Relaxed structures: Ba3GaAlSn2

In Ba3GaAlSn2, every Ga atom was replaced by Si, Zn or Ge. Each began in the structure of Ba3GaAlSn2, and the atoms and the lattice relaxed within its symmetry.

Ba3GaAlSn2 (Imm2), relaxed in PBEsol (our DFT code):
{"group": "Imm2", "cell": {"a": 4.557, "b": 5.127, "c": 20.384}, "sites": [["Al", "2b", 0, 0.5, 0.7584], ["Ba", "2a", 0, 0, 0.0003], ["Ba", "2a", 0, 0, 0.6359], ["Ba", "2b", 0, 0.5, 0.3206], ["Ga", "2b", 0, 0.5, 0.88], ["Sn", "2a", 0, 0, 0.1837], ["Sn", "2a", 0, 0, 0.4547]]}

Ba3GaAlSn2 (Imm2), relaxed in BEEF-vdW (VASP):
{"group": "Imm2", "cell": {"a": 4.656, "b": 5.259, "c": 20.745}, "sites": [["Al", "2b", 0, 0.5, 0.7582], ["Ba", "2a", 0, 0, 0.6383], ["Ba", "2a", 0, 0, 0.9989], ["Ba", "2b", 0, 0.5, 0.3198], ["Ga", "2b", 0, 0.5, 0.8793], ["Sn", "2a", 0, 0, 0.1832], ["Sn", "2a", 0, 0, 0.4559]]}

Ba3GaAlSn2 (Imm2), relaxed in r2SCAN+D3(BJ)-ATM+SOC (our DFT code):
{"group": "Imm2", "cell": {"a": 4.584, "b": 5.225, "c": 20.451}, "sites": [["Al", "2b", 0, 0.5, 0.7587], ["Ba", "2a", 0, 0, 0.6364], ["Ba", "2a", 0, 0, 0.9995], ["Ba", "2b", 0, 0.5, 0.3208], ["Ga", "2b", 0, 0.5, 0.8795], ["Sn", "2a", 0, 0, 0.1841], ["Sn", "2a", 0, 0, 0.4544]]}

Ba3GaAlSn2 (Imm2), relaxed in HSE06 (our DFT code):
{"group": "Imm2", "cell": {"a": 4.602, "b": 5.259, "c": 20.548}, "sites": [["Al", "2b", 0, 0.5, 0.7587], ["Ba", "2a", 0, 0, 0.6374], ["Ba", "2a", 0, 0, 0.999], ["Ba", "2b", 0, 0.5, 0.3204], ["Ga", "2b", 0, 0.5, 0.8795], ["Sn", "2a", 0, 0, 0.1845], ["Sn", "2a", 0, 0, 0.4542]]}

Ba3GaAlSn2 (Imm2), relaxed in HISS+SOC (our DFT code):
{"group": "Imm2", "cell": {"a": 4.584, "b": 5.266, "c": 20.476}, "sites": [["Al", "2b", 0, 0.5, 0.7589], ["Ba", "2a", 0, 0, 0.6374], ["Ba", "2a", 0, 0, 0.9987], ["Ba", "2b", 0, 0.5, 0.3205], ["Ga", "2b", 0, 0.5, 0.8795], ["Sn", "2a", 0, 0, 0.1848], ["Sn", "2a", 0, 0, 0.4537]]}

Ba3SiAlSn2 (Imm2), relaxed in PBEsol (our DFT code):
{"group": "Imm2", "cell": {"a": 4.492, "b": 5.114, "c": 20.169}, "sites": [["Al", "2b", 0, 0.5, 0.7583], ["Ba", "2a", 0, 0, 0.6348], ["Ba", "2a", 0, 0, 0.9983], ["Ba", "2b", 0, 0.5, 0.3233], ["Si", "2b", 0, 0.5, 0.8801], ["Sn", "2a", 0, 0, 0.1838], ["Sn", "2a", 0, 0, 0.4549]]}

Ba3SiAlSn2 (Imm2), relaxed in BEEF-vdW (VASP):
{"group": "Imm2", "cell": {"a": 4.586, "b": 5.233, "c": 20.481}, "sites": [["Al", "2b", 0, 0.5, 0.7589], ["Ba", "2a", 0, 0, 0.6371], ["Ba", "2a", 0, 0, 0.9962], ["Ba", "2b", 0, 0.5, 0.3228], ["Si", "2b", 0, 0.5, 0.8797], ["Sn", "2a", 0, 0, 0.1837], ["Sn", "2a", 0, 0, 0.4552]]}

Ba3SiAlSn2 (Imm2), relaxed in r2SCAN+D3(BJ)-ATM+SOC (our DFT code):
{"group": "Imm2", "cell": {"a": 4.521, "b": 5.203, "c": 20.282}, "sites": [["Al", "2b", 0, 0.5, 0.7584], ["Ba", "2a", 0, 0, 0.6352], ["Ba", "2a", 0, 0, 0.9979], ["Ba", "2b", 0, 0.5, 0.3233], ["Si", "2b", 0, 0.5, 0.8798], ["Sn", "2a", 0, 0, 0.1844], ["Sn", "2a", 0, 0, 0.4546]]}

Ba3SiAlSn2 (Imm2), relaxed in HISS+SOC (our DFT code):
{"group": "Imm2", "cell": {"a": 4.521, "b": 5.228, "c": 20.306}, "sites": [["Al", "2b", 0, 0.5, 0.7589], ["Ba", "2a", 0, 0, 0.6361], ["Ba", "2a", 0, 0, 0.9967], ["Ba", "2b", 0, 0.5, 0.3232], ["Si", "2b", 0, 0.5, 0.8798], ["Sn", "2a", 0, 0, 0.1854], ["Sn", "2a", 0, 0, 0.4534]]}

Ba3ZnAlSn2 (Imm2), relaxed in PBEsol (our DFT code):
{"group": "Imm2", "cell": {"a": 4.615, "b": 5.082, "c": 20.338}, "sites": [["Al", "2b", 0, 0.5, 0.759], ["Ba", "2a", 0, 0, 0.0003], ["Ba", "2a", 0, 0, 0.6358], ["Ba", "2b", 0, 0.5, 0.3201], ["Sn", "2a", 0, 0, 0.184], ["Sn", "2a", 0, 0, 0.4521], ["Zn", "2b", 0, 0.5, 0.8822]]}

Ba3ZnAlSn2 (Imm2), relaxed in BEEF-vdW (VASP):
{"group": "Imm2", "cell": {"a": 4.714, "b": 5.194, "c": 20.854}, "sites": [["Al", "2b", 0, 0.5, 0.7586], ["Ba", "2a", 0, 0, 0.6378], ["Ba", "2a", 0, 0, 0.9995], ["Ba", "2b", 0, 0.5, 0.3192], ["Sn", "2a", 0, 0, 0.1836], ["Sn", "2a", 0, 0, 0.4539], ["Zn", "2b", 0, 0.5, 0.881]]}

Ba3ZnAlSn2 (Imm2), relaxed in r2SCAN+D3(BJ)-ATM+SOC (our DFT code):
{"group": "Imm2", "cell": {"a": 4.643, "b": 5.158, "c": 20.508}, "sites": [["Al", "2b", 0, 0.5, 0.7593], ["Ba", "2a", 0, 0, 0], ["Ba", "2a", 0, 0, 0.636], ["Ba", "2b", 0, 0.5, 0.3202], ["Sn", "2a", 0, 0, 0.1846], ["Sn", "2a", 0, 0, 0.4519], ["Zn", "2b", 0, 0.5, 0.8817]]}

Ba3ZnAlSn2 (Imm2), relaxed in HISS+SOC (our DFT code):
{"group": "Imm2", "cell": {"a": 4.648, "b": 5.171, "c": 20.746}, "sites": [["Al", "2b", 0, 0.5, 0.7586], ["Ba", "2a", 0, 0, 0.6364], ["Ba", "2a", 0, 0, 0.9999], ["Ba", "2b", 0, 0.5, 0.32], ["Sn", "2a", 0, 0, 0.1853], ["Sn", "2a", 0, 0, 0.4516], ["Zn", "2b", 0, 0.5, 0.8817]]}

Ba3GeAlSn2 (Imm2), relaxed in PBEsol (our DFT code):
{"group": "Imm2", "cell": {"a": 4.53, "b": 5.114, "c": 20.269}, "sites": [["Al", "2b", 0, 0.5, 0.7566], ["Ba", "2a", 0, 0, 0.6351], ["Ba", "2a", 0, 0, 0.9986], ["Ba", "2b", 0, 0.5, 0.3232], ["Ge", "2b", 0, 0.5, 0.8796], ["Sn", "2a", 0, 0, 0.1834], ["Sn", "2a", 0, 0, 0.4571]]}

Ba3GeAlSn2 (Imm2), relaxed in BEEF-vdW (VASP):
{"group": "Imm2", "cell": {"a": 4.635, "b": 5.24, "c": 20.645}, "sites": [["Al", "2b", 0, 0.5, 0.7567], ["Ba", "2a", 0, 0, 0.6375], ["Ba", "2a", 0, 0, 0.9968], ["Ba", "2b", 0, 0.5, 0.3224], ["Ge", "2b", 0, 0.5, 0.8792], ["Sn", "2a", 0, 0, 0.183], ["Sn", "2a", 0, 0, 0.458]]}

Ba3GeAlSn2 (Imm2), relaxed in r2SCAN+D3(BJ)-ATM+SOC (our DFT code):
{"group": "Imm2", "cell": {"a": 4.557, "b": 5.2, "c": 20.387}, "sites": [["Al", "2b", 0, 0.5, 0.7568], ["Ba", "2a", 0, 0, 0.6354], ["Ba", "2a", 0, 0, 0.998], ["Ba", "2b", 0, 0.5, 0.3233], ["Ge", "2b", 0, 0.5, 0.8793], ["Sn", "2a", 0, 0, 0.184], ["Sn", "2a", 0, 0, 0.4567]]}

Ba3GeAlSn2 (Imm2), relaxed in HSE06 (our DFT code):
{"group": "Imm2", "cell": {"a": 4.583, "b": 5.219, "c": 20.48}, "sites": [["Al", "2b", 0, 0.5, 0.7571], ["Ba", "2a", 0, 0, 0.6363], ["Ba", "2a", 0, 0, 0.9971], ["Ba", "2b", 0, 0.5, 0.323], ["Ge", "2b", 0, 0.5, 0.8795], ["Sn", "2a", 0, 0, 0.1846], ["Sn", "2a", 0, 0, 0.456]]}

Ba3GeAlSn2 (Imm2), relaxed in HISS+SOC (our DFT code):
{"group": "Imm2", "cell": {"a": 4.558, "b": 5.227, "c": 20.418}, "sites": [["Al", "2b", 0, 0.5, 0.7573], ["Ba", "2a", 0, 0, 0.6362], ["Ba", "2a", 0, 0, 0.9969], ["Ba", "2b", 0, 0.5, 0.3231], ["Ge", "2b", 0, 0.5, 0.8794], ["Sn", "2a", 0, 0, 0.185], ["Sn", "2a", 0, 0, 0.4556]]}

Ba3SiAlSn2 (Imm2), held on the lattice of Ba3GaAlSn2, relaxed in r2SCAN (our DFT code):
{"group": "Imm2", "cell": {"a": 4.604, "b": 5.258, "c": 20.561}, "sites": [["Al", "2b", 0, 0.5, 0.759], ["Ba", "2a", 0, 0, 0.6365], ["Ba", "2a", 0, 0, 0.9961], ["Ba", "2b", 0, 0.5, 0.3232], ["Si", "2b", 0, 0.5, 0.8798], ["Sn", "2a", 0, 0, 0.1855], ["Sn", "2a", 0, 0, 0.4536]]}

Ba3SiAlSn2 (Imm2), held on the lattice of Ba3GaAlSn2, relaxed in PBEsol (our DFT code):
{"group": "Imm2", "cell": {"a": 4.557, "b": 5.127, "c": 20.385}, "sites": [["Al", "2b", 0, 0.5, 0.7587], ["Ba", "2a", 0, 0, 0.6357], ["Ba", "2a", 0, 0, 0.997], ["Ba", "2b", 0, 0.5, 0.3233], ["Si", "2b", 0, 0.5, 0.8801], ["Sn", "2a", 0, 0, 0.1848], ["Sn", "2a", 0, 0, 0.454]]}

Ba3SiAlSn2 (Imm2), held on the lattice of Ba3GaAlSn2, relaxed in BEEF-vdW (VASP):
{"group": "Imm2", "cell": {"a": 4.656, "b": 5.259, "c": 20.745}, "sites": [["Al", "2b", 0, 0.5, 0.7595], ["Ba", "2a", 0, 0, 0.6382], ["Ba", "2a", 0, 0, 0.9945], ["Ba", "2b", 0, 0.5, 0.3227], ["Si", "2b", 0, 0.5, 0.8796], ["Sn", "2a", 0, 0, 0.1848], ["Sn", "2a", 0, 0, 0.4542]]}

Ba3SiAlSn2 (Imm2), held on the lattice of Ba3GaAlSn2, relaxed in r2SCAN+D3(BJ)-ATM+SOC (our DFT code):
{"group": "Imm2", "cell": {"a": 4.584, "b": 5.225, "c": 20.451}, "sites": [["Al", "2b", 0, 0.5, 0.7588], ["Ba", "2a", 0, 0, 0.636], ["Ba", "2a", 0, 0, 0.9967], ["Ba", "2b", 0, 0.5, 0.3232], ["Si", "2b", 0, 0.5, 0.8798], ["Sn", "2a", 0, 0, 0.1851], ["Sn", "2a", 0, 0, 0.4539]]}

Ba3SiAlSn2 (Imm2), held on the lattice of Ba3GaAlSn2, relaxed in HISS+SOC (our DFT code):
{"group": "Imm2", "cell": {"a": 4.584, "b": 5.265, "c": 20.476}, "sites": [["Al", "2b", 0, 0.5, 0.7593], ["Ba", "2a", 0, 0, 0.637], ["Ba", "2a", 0, 0, 0.9954], ["Ba", "2b", 0, 0.5, 0.3232], ["Si", "2b", 0, 0.5, 0.8799], ["Sn", "2a", 0, 0, 0.1862], ["Sn", "2a", 0, 0, 0.4527]]}
